Computed properties of AgAuY2O4 (P-6m2)

AgAuY2O4 was modelled from AgAuIn2O4 (P-6m2; itself made from AgAlO2 by substitution) by replacing In by Y.

We optimised the atoms and lattice with plane-wave PBEsol in our DFT code, keeping the symmetry. We then ran the hybrid HSE06 (our DFT code) and LAK (VASP) on the result. For comparison we relaxed it with the machine-learned potential MACE-MPA-0.

Computing times, on virtual CPUs of a shared Intel Xeon (Granite Rapids) server
Method | k-points | One run
PBEsol (our DFT code) | 14×14×3 | 77 s on 1 CPU
LAK (VASP) | 14×14×3 | not given
HSE06 (our DFT code) | 8×8×2 | 2.1 min on 2 CPUs
MACE-MPA-0 | n/a | under 1 s on 1 CPU
One run is the wall time to compute the 8-atom cell from scratch, at fixed geometry with those k-points, plus any analysis of its bands, orbitals and charges, which differs between methods.

The crystal is hexagonal (P-6m2). Its primitive cell in POSCAR format:
AgAuY2O4
1.0
3.5121 0 0
-1.756 3.0416 0
0 0 12.1016
O Ag Y Au
4 1 2 1
Direct
0.3333 0.6667 0.1657
0.6667 0.3333 0.668
0.3333 0.6667 0.8343
0.6667 0.3333 0.332
0.6667 0.3333 0.5
0 0 0.7523
0 0 0.2477
0.3333 0.6667 0

Y has 6 O at 2.26 to 2.27 Å.

Band gap (eV): PBEsol gives 2.41, HSE06 gives 3.61, LAK gives 2.97
Formation energy (eV/atom): PBEsol gives −2.287, MACE-MPA-0 gives −2.376
Volume per atom (Å³): PBEsol gives 16.16, MACE-MPA-0 gives 17.17
Bulk modulus (GPa): PBEsol gives 121, MACE-MPA-0 gives 105
Harmonic-mean electron mass (m_e): PBEsol gives 0.762
Shear modulus (GPa): PBEsol gives 30, MACE-MPA-0 gives 30
Highest TO phonon at Γ (cm⁻¹): PBEsol gives 668, MACE-MPA-0 gives 636

In PBEsol the gap is indirect.

At 0 K, PBEsol finds no imaginary vibration at the zone centre.